Relaxed structures: PrCu2Sn2

Films of PrCu2Sn2 with (100) faces were cut to different thicknesses. Each has the bulk's composition, and bare surfaces. The in-plane lattice was held at the bulk's, and all atoms relaxed.

PrCu2Sn2 (P4/nmm), spin-polarized, relaxed in PBEsol:
{"group": "P4/nmm", "origin": 2, "cell": {"a": 4.389, "c": 10.583}, "sites": [["Cu", "2a", 0.25, 0.75, 0], ["Cu", "2c", 0.25, 0.25, 0.3641], ["Pr", "2c", 0.25, 0.25, 0.759], ["Sn", "2b", 0.25, 0.75, 0.5], ["Sn", "2c", 0.25, 0.25, 0.1281]]}

PrCu2Sn2 (P4/nmm), spin-polarized, relaxed in r2SCAN:
{"group": "P4/nmm", "origin": 2, "cell": {"a": 4.441, "c": 10.797}, "sites": [["Cu", "2a", 0.25, 0.75, 0], ["Cu", "2c", 0.25, 0.25, 0.3639], ["Pr", "2c", 0.25, 0.25, 0.7582], ["Sn", "2b", 0.25, 0.75, 0.5], ["Sn", "2c", 0.25, 0.25, 0.1274]]}

The (100) surface of PrCu2Sn2 (P4/nmm), 4.4 Å film, spin-polarized, relaxed in PBEsol:
10
Lattice="4.3886 0 0 0 10.5827 0 0 0 15.1945" pbc="T T F"
Sn 0 1.175 6.072
Sn 2.194 5.33 6.426
Cu 0 3.736 6.655
Cu 2.194 10.54 6.803
Pr 0 8.089 6.928
Pr 2.194 2.493 8.266
Cu 0 0.043 8.391
Cu 2.194 6.847 8.54
Sn 0 5.253 8.769
Sn 2.194 9.408 9.123

The (100) surface of PrCu2Sn2 (P4/nmm), 6.6 Å film, spin-polarized, relaxed in PBEsol:
15
Lattice="4.3886 0 0 0 10.5827 0 0 0 17.389" pbc="T T F"
Sn 2.194 5.377 6.125
Cu 0 4.029 6.462
Pr 0 7.728 6.605
Sn 0 1.49 6.752
Cu 2.194 0.266 7.26
Pr 2.194 2.958 8.695
Sn 0 5.238 8.695
Cu 2.194 6.361 8.695
Sn 2.194 8.795 8.695
Cu 0 10.316 8.695
Cu 2.194 0.266 10.129
Sn 0 1.49 10.637
Pr 0 7.728 10.784
Cu 0 4.029 10.927
Sn 2.194 5.377 11.264
